Relaxed structures: Si3C2Ge

Films of Si3C2Ge with (100) faces were cut to different thicknesses. Each has the bulk's composition, and bare surfaces. Indices refer to the conventional cell of the ordered crystal (Pmn21). The in-plane lattice was held at the bulk's, and all atoms relaxed.

Si3C2Ge (Pmn21), relaxed in PBEsol (GPAW):
{"group": "Pmn2_1", "cell": {"a": 3.101, "b": 10.895, "c": 4.547}, "sites": [["C", "2a", 0, 0.433, 0.012], ["C", "2a", 0, 0.7088, 0.0108], ["Ge", "2a", 0, 0.1002, 0.0463], ["Si", "2a", 0, 0.2976, 0.271], ["Si", "2a", 0, 0.5724, 0.2696], ["Si", "2a", 0, 0.8769, 0.1403]]}

The (100) surface of Si3C2Ge (Pmn21), 4.7 Å film, relaxed in r2SCAN (VASP):
18
Lattice="10.7955 0 0 0 4.5667 0 0 0 16.1008" pbc="T T F"
C 3.054 2.417 6.458
C 6.095 2.386 6.496
Ge 9.792 2.449 6.669
Si 4.572 3.311 6.71
Si 1.408 3.023 6.771
Si 7.573 3.316 6.757
C 4.64 0.123 8.05
C 7.64 0.124 8.05
Ge 1.13 0.424 8.05
Si 9.471 0.518 8.05
Si 6.161 1.291 8.05
Si 3.252 1.393 8.05
Si 1.408 3.023 9.33
Si 7.573 3.316 9.344
Ge 9.792 2.449 9.431
Si 4.572 3.311 9.39
C 3.054 2.417 9.643
C 6.095 2.386 9.605

The (100) surface of Si3C2Ge (Pmn21), 4.7 Å film, relaxed in PBEsol (GPAW):
18
Lattice="10.8941 0 0 0 4.5476 0 0 0 16.1008" pbc="T T F"
C 3.085 2.408 6.45
C 6.14 2.365 6.479
Ge 9.885 2.448 6.685
Si 4.616 3.305 6.698
Si 1.427 3.011 6.774
Si 7.633 3.289 6.756
C 4.689 0.121 8.05
C 7.704 0.129 8.05
Ge 1.135 0.471 8.05
Si 9.557 0.461 8.05
Si 6.214 1.29 8.05
Si 3.303 1.394 8.05
Si 1.427 3.011 9.327
Si 7.633 3.289 9.344
Ge 9.885 2.448 9.416
Si 4.616 3.305 9.402
C 6.14 2.365 9.622
C 3.085 2.408 9.651

The (100) surface of Si3C2Ge (Pmn21), 6.2 Å film, relaxed in r2SCAN (VASP):
24
Lattice="10.7955 0 0 0 4.5667 0 0 0 17.6512" pbc="T T F"
Ge 9.712 2.105 5.725
C 3.092 2.462 6.503
C 6.215 2.434 6.62
Si 1.323 2.86 6.573
Si 7.793 3.323 6.73
Si 4.645 3.314 6.766
Ge 0.926 0.268 7.754
Si 3.126 1.299 7.925
C 4.631 0.108 8.019
Si 9.391 1.092 7.954
Si 6.209 1.212 7.988
C 7.773 0.076 8.064
C 3.022 2.359 9.588
C 6.164 2.391 9.632
Si 1.404 3.376 9.697
Si 4.587 3.495 9.663
Si 7.67 3.582 9.726
Ge 9.87 2.551 9.897
Si 3.002 1.039 10.921
Si 6.15 1.031 10.885
C 4.58 0.15 11.031
C 7.704 0.178 11.148
Si 9.472 0.576 11.078
Ge 1.083 4.388 11.926

The (100) surface of Si3C2Ge (Pmn21), 6.2 Å film, relaxed in PBEsol (GPAW):
24
Lattice="10.8941 0 0 0 4.5476 0 0 0 17.6512" pbc="T T F"
Ge 9.814 2.102 5.764
C 3.117 2.45 6.509
C 6.267 2.409 6.596
Si 1.334 2.819 6.658
Si 7.857 3.295 6.737
Si 4.688 3.292 6.761
Ge 0.915 0.346 7.729
Si 3.189 1.278 7.94
C 4.688 0.097 8.03
Si 9.433 1.096 8.009
Si 6.257 1.205 7.993
C 7.821 0.076 8.067
C 3.073 2.35 9.584
C 6.206 2.371 9.621
Si 1.461 3.37 9.643
Si 4.637 3.479 9.658
Si 7.706 3.552 9.711
Ge 9.979 2.62 9.922
Si 3.037 1.021 10.915
Si 6.206 1.018 10.89
Si 9.56 0.545 10.994
C 4.627 0.135 11.055
C 7.777 0.176 11.142
Ge 1.08 4.376 11.887

The (100) surface of Si3C2Ge (Pmn21), 7.8 Å film, relaxed in r2SCAN (VASP):
30
Lattice="10.7955 0 0 0 4.5667 0 0 0 19.2016" pbc="T T F"
Ge 9.665 2.142 5.538
C 3.095 2.429 6.5
Si 1.324 2.793 6.508
C 6.18 2.417 6.577
Si 7.747 3.307 6.641
Si 4.629 3.301 6.755
Ge 0.918 0.229 7.654
Si 9.383 1.049 7.715
C 4.629 0.109 8.043
C 7.758 0.075 7.98
Si 6.211 1.232 7.992
Si 3.115 1.307 7.964
C 3.027 2.344 9.601
C 6.224 2.333 9.601
Ge 9.823 2.372 9.601
Si 1.304 3.302 9.601
Si 4.62 3.502 9.601
Si 7.748 3.592 9.601
C 4.629 0.109 11.158
C 7.758 0.075 11.221
Si 6.211 1.232 11.21
Si 3.115 1.307 11.238
Ge 0.918 0.229 11.548
Si 9.383 1.049 11.487
Si 4.629 3.301 12.447
C 6.18 2.417 12.624
Si 7.747 3.307 12.561
C 3.095 2.429 12.702
Si 1.324 2.793 12.693
Ge 9.665 2.142 13.664

The (100) surface of Si3C2Ge (Pmn21), 7.8 Å film, relaxed in PBEsol (GPAW):
30
Lattice="10.8941 0 0 0 4.5476 0 0 0 19.2016" pbc="T T F"
Ge 9.77 2.16 5.55
C 3.115 2.419 6.504
C 6.229 2.396 6.557
Si 1.325 2.745 6.592
Si 4.669 3.281 6.75
Si 7.815 3.274 6.651
Ge 0.914 0.277 7.659
Si 9.434 1.049 7.722
C 4.685 0.103 8.048
C 7.813 0.076 7.985
Si 6.264 1.224 7.993
Si 3.176 1.292 7.978
C 3.08 2.335 9.601
C 6.28 2.319 9.601
Ge 9.925 2.402 9.601
Si 1.352 3.282 9.601
Si 4.678 3.478 9.601
Si 7.802 3.571 9.601
C 4.685 0.103 11.154
C 7.813 0.076 11.217
Si 6.264 1.224 11.209
Si 3.176 1.292 11.224
Ge 0.914 0.277 11.542
Si 9.434 1.049 11.479
Si 4.669 3.281 12.452
C 6.229 2.396 12.645
Si 1.325 2.745 12.609
Si 7.815 3.274 12.551
C 3.115 2.419 12.697
Ge 9.77 2.16 13.652

The (100) surface of Si3C2Ge (Pmn21), 9.3 Å film, relaxed in r2SCAN (VASP):
36
Lattice="10.7955 0 0 0 4.5667 0 0 0 20.7521" pbc="T T F"
Ge 9.677 2.163 5.561
C 3.124 2.43 6.48
Si 1.357 2.831 6.504
C 6.207 2.39 6.584
Si 4.662 3.288 6.746
Si 7.764 3.288 6.667
Ge 0.942 0.297 7.526
Si 9.372 1.016 7.717
Si 3.163 1.272 7.919
C 4.663 0.094 8.021
C 7.759 0.054 8.001
Si 6.225 1.214 7.997
Si 1.3 3.183 9.342
C 3.06 2.351 9.535
C 6.205 2.354 9.611
Ge 9.806 2.351 9.593
Si 4.61 3.517 9.598
Si 7.741 3.581 9.635
C 4.591 0.07 11.141
Si 3.054 1.298 11.117
Ge 0.989 0.067 11.159
C 7.736 0.067 11.217
Si 6.185 1.233 11.154
Si 9.495 0.9 11.41
C 6.133 2.378 12.731
C 3.036 2.337 12.751
Si 4.571 3.498 12.755
Si 7.632 3.555 12.833
Si 1.423 3.299 13.035
Ge 9.853 2.58 13.226
Si 6.133 1.004 14.006
Si 3.031 1.005 14.085
C 4.588 0.107 14.168
Si 9.438 0.548 14.248
C 7.671 0.147 14.272
Ge 1.118 4.447 15.191

The (100) surface of Si3C2Ge (Pmn21), 9.3 Å film, relaxed in PBEsol (GPAW):
36
Lattice="10.8941 0 0 0 4.5476 0 0 0 20.7521" pbc="T T F"
Ge 9.794 2.174 5.599
C 3.151 2.417 6.487
C 6.267 2.37 6.563
Si 1.373 2.814 6.581
Si 4.709 3.264 6.744
Si 7.84 3.261 6.686
Ge 0.935 0.357 7.542
Si 9.431 1.02 7.76
Si 3.223 1.252 7.935
C 4.723 0.089 8.024
C 7.817 0.056 8.015
Si 6.281 1.209 8.002
Si 1.34 3.126 9.315
C 3.116 2.341 9.536
C 6.254 2.339 9.609
Ge 9.895 2.374 9.648
Si 4.665 3.496 9.595
Si 7.787 3.559 9.64
Ge 0.999 0.1 11.104
C 4.641 0.066 11.143
Si 3.107 1.286 11.112
C 7.778 0.068 11.216
Si 6.229 1.222 11.157
Si 9.554 0.853 11.437
C 3.077 2.33 12.737
C 6.171 2.362 12.728
Si 4.614 3.483 12.75
Si 7.671 3.526 12.817
Si 1.463 3.293 12.992
Ge 9.959 2.63 13.21
Si 6.185 0.99 14.008
Si 3.054 0.987 14.067
C 4.627 0.096 14.189
Si 9.521 0.541 14.171
C 7.744 0.143 14.265
Ge 1.1 4.447 15.153
